Relaxed structures: CN5H4Cl

In CN5H4Cl, one Cl atom in 4 was replaced by F, Se or Te. All runs used one cell of 44 atoms, in which the atoms and the lattice relaxed.

CN5H4Cl (Cc), relaxed in PBEsol:
{"group": "Cc", "cell": {"a": 5.53, "b": 10.541, "c": 9.766, "beta": 94.68}, "sites": [["C", "4a", 0.0079, 0.0463, 0.4961], ["Cl", "4a", 0.4472, 0.1528, 0.8223], ["H", "4a", 0.1503, 0.2196, 0.4755], ["H", "4a", 0.2063, 0.4902, 0.3741], ["H", "4a", 0.2785, 0.1335, 0.6214], ["H", "4a", 0.3083, 0.3477, 0.8572], ["N", "4a", 0.0126, 0.0711, 0.0601], ["N", "4a", 0.173, 0.1345, 0.5279], ["N", "4a", 0.2022, 0.1031, 0.1274], ["N", "4a", 0.3269, 0.4365, 0.9016], ["N", "4a", 0.36, 0.1471, 0.1913]]}

CN5H4Cl (Cc), relaxed in r2SCAN (doubtful: it relaxed to a cell whose proportions differ from the given one's by over 8%):
{"group": "Cc", "cell": {"a": 5.13, "b": 10.839, "c": 9.675, "beta": 91.82}, "sites": [["C", "4a", 0.4967, 0.4493, 0.4992], ["Cl", "4a", 0.0439, 0.3435, 0.8135], ["H", "4a", 0.1975, 0.149, 0.8628], ["H", "4a", 0.2225, 0.3625, 0.6145], ["H", "4a", 0.294, 0.0078, 0.3808], ["H", "4a", 0.3419, 0.2815, 0.4725], ["N", "4a", 0.1313, 0.3694, 0.1852], ["N", "4a", 0.1797, 0.065, 0.9087], ["N", "4a", 0.2964, 0.4095, 0.1267], ["N", "4a", 0.3254, 0.3623, 0.5254], ["N", "4a", 0.4974, 0.4374, 0.0656]]}

CN5H4Cl (Cc), relaxed in HSE06:
{"group": "Cc", "cell": {"a": 5.801, "b": 10.618, "c": 9.99, "beta": 96.47}, "sites": [["C", "4a", 0.0086, 0.0437, 0.4971], ["Cl", "4a", 0.4497, 0.1534, 0.8213], ["H", "4a", 0.1443, 0.2144, 0.4778], ["H", "4a", 0.2183, 0.4895, 0.3777], ["H", "4a", 0.2716, 0.1299, 0.6178], ["H", "4a", 0.3131, 0.3528, 0.8604], ["N", "4a", 0.0151, 0.0725, 0.0589], ["N", "4a", 0.166, 0.1312, 0.5285], ["N", "4a", 0.2001, 0.1034, 0.1249], ["N", "4a", 0.3328, 0.4391, 0.9045], ["N", "4a", 0.3536, 0.1446, 0.1861]]}

Te substituting for Cl in CN5H4Cl (Cc), 1 in 4, spin-polarized, relaxed in PBEsol:
44
Lattice="-5.4691 0.1677 -0.1704 -2.8622 5.4675 -0.2345 0.1635 0.6342 -20.2034" pbc="T T T"
H -4.427 3.222 -20.314
N -0.684 1.404 -19.417
H -4.176 6.096 -19.368
H -0.795 2.358 -19.034
Cl -5.525 4.568 -18.755
N -3.287 2.318 -17.535
H -6.519 4.859 -16.984
N -4.11 1.881 -16.895
N -5.104 1.578 -16.218
N -7.073 4.878 -16.092
C -7.963 5.815 -15.813
H -1.658 3.842 -15.371
N -3.439 5.492 -14.74
H -1.117 0.843 -14.156
H -3.486 4.596 -14.215
Te -2.596 2.526 -13.068
N -6.852 4.318 -12.614
N -7.208 5.122 -11.795
N -2.798 4.996 -10.883
H -3.869 1.812 -10.782
C -5.515 0.836 -10.059
N -4.65 1.839 -10.126
H -4.815 2.674 -9.535
N -1.093 0.751 -9.08
H -4.565 5.406 -9.112
H -1.204 1.62 -8.539
Cl -5.859 3.913 -8.155
N -3.658 1.627 -6.956
H -6.885 4.169 -6.39
N -4.498 1.18 -6.347
N -5.515 0.866 -5.71
N -2.011 4.009 -5.357
C -2.91 4.946 -5.125
H -2.109 3.131 -4.818
N -3.884 4.792 -4.244
H -4.527 5.576 -4.026
H -3.979 3.876 -3.786
Cl -3.007 1.772 -3.292
N -6.281 4.113 -2.19
N -7.141 4.593 -1.636
H -3.916 1.641 -1.468
N -2.707 4.77 -0.875
N -4.474 1.676 -0.577
C -5.348 0.738 -0.259

Te substituting for Cl in CN5H4Cl (Cc), 1 in 4, spin-polarized, relaxed in HSE06 (doubtful: it relaxed to a cell whose proportions differ from the given one's by over 8%):
44
Lattice="-6.0018 0.1324 -0.3853 -3.1129 5.4226 -0.3426 -0.591 0.5981 -20.8513" pbc="T T T"
H -5.713 3.06 -21.211
H -5.218 5.976 -20.24
N -1.458 1.303 -20.144
H -1.572 2.238 -19.761
Cl -6.78 4.495 -19.653
N -4.321 2.332 -18.333
H -7.764 4.867 -17.821
N -5.133 1.916 -17.699
N -6.123 1.617 -17.012
N -8.303 4.903 -16.943
C -9.199 5.834 -16.687
H -8.345 4.055 -16.385
N -4.122 5.552 -15.388
H -4.171 4.676 -14.864
H -1.598 0.914 -14.754
Te -3.359 2.491 -13.691
N -8.152 4.098 -13.15
N -8.487 4.859 -12.313
H -4.833 1.605 -11.27
N -3.529 4.821 -11.178
N -5.582 1.659 -10.6
C -0.462 0.55 -10.101
H -5.698 2.498 -10.032
H -5.225 5.32 -9.427
N -1.472 0.67 -9.264
H -1.561 1.535 -8.742
Cl -6.685 3.83 -8.558
N -4.327 1.613 -7.251
H -7.8 4.162 -6.782
N -5.17 1.195 -6.66
N -6.195 0.893 -6.027
N -2.422 4.025 -5.577
C -3.316 4.961 -5.356
H -2.521 3.154 -5.058
N -4.301 4.797 -4.499
H -4.963 5.551 -4.318
H -4.405 3.893 -4.052
Cl -3.421 1.724 -3.505
N -7.05 3.999 -2.514
N -7.915 4.45 -1.984
H -4.415 1.521 -1.659
N -2.96 4.653 -1.02
N -5.003 1.559 -0.812
C -5.883 0.627 -0.522
